BaPdP2 (Cmcm)

BaPdP2 was derived from BaPdSb2 (Cmcm) by replacing Sb by P.

Structure relaxed by r2SCAN in our DFT code. Relaxed separately: PBEsol (our DFT code) and the machine-learned potential PET-MAD-S 1.6.

Computing times, on virtual CPUs of a shared AMD EPYC server
Method | k-points | One run
r2SCAN (our DFT code) | 8×8×8 | 2 min on 1 CPU
r2SCAN (VASP) | 8×8×8 | not given
PBEsol (our DFT code) | 8×8×8 | 66 s on 1 CPU
r2SCAN+SOC (our DFT code) | 8×8×8 | 2.6 min on 2 CPUs
TM (VASP) | 8×8×8 | not given
HSE06 (our DFT code) | 7×7×7 | 46 s on 8 CPUs
PET-MAD-S 1.6 | n/a | under 1 s on 1 CPU
One run is the wall time to compute the 8-atom cell from scratch, at fixed geometry with those k-points, plus any analysis of its bands, orbitals and charges, which differs between methods.

A machine-learned potential finds that this structure, once disturbed, distorts and gains at least 10 meV per atom. The formation energy's elemental references include orthorhombic P. The density of states is a broadened average over interpolated bands, and can be 20% or more from the value at the Fermi level itself.

The crystal is orthorhombic (Cmcm). Its primitive cell in fractional coordinates:
a, b, c = 4.651, 4.349, 8.724 Å; α, β, γ = 90°, 74.54°, 90°
Pd 0.3108 0.75 0.3783
Pd 0.6892 0.25 0.6217
P 0.4645 0.75 0.0711
P 0.5355 0.25 0.9289
P 0.7518 0.75 0.4964
P 0.2482 0.25 0.5036
Ba 0.104 0.75 0.7921
Ba 0.896 0.25 0.2079

At 0 K, PBEsol finds it unstable, with imaginary vibration at the zone centre (down to 132i cm⁻¹).

Method | Formation energy (eV/atom) | Volume per atom (Å³) | Density of states at E_F (states/eV per atom)
r2SCAN | −0.877 | 21.26 | 0.33
PBEsol | −0.868 | 20.32 | 0.34
PET-MAD-S 1.6 | −0.887 | 21.37 | n/a

It has no band gap in r2SCAN, and the states at the Fermi level are mainly P p and Pd d. It has none in HSE06 either.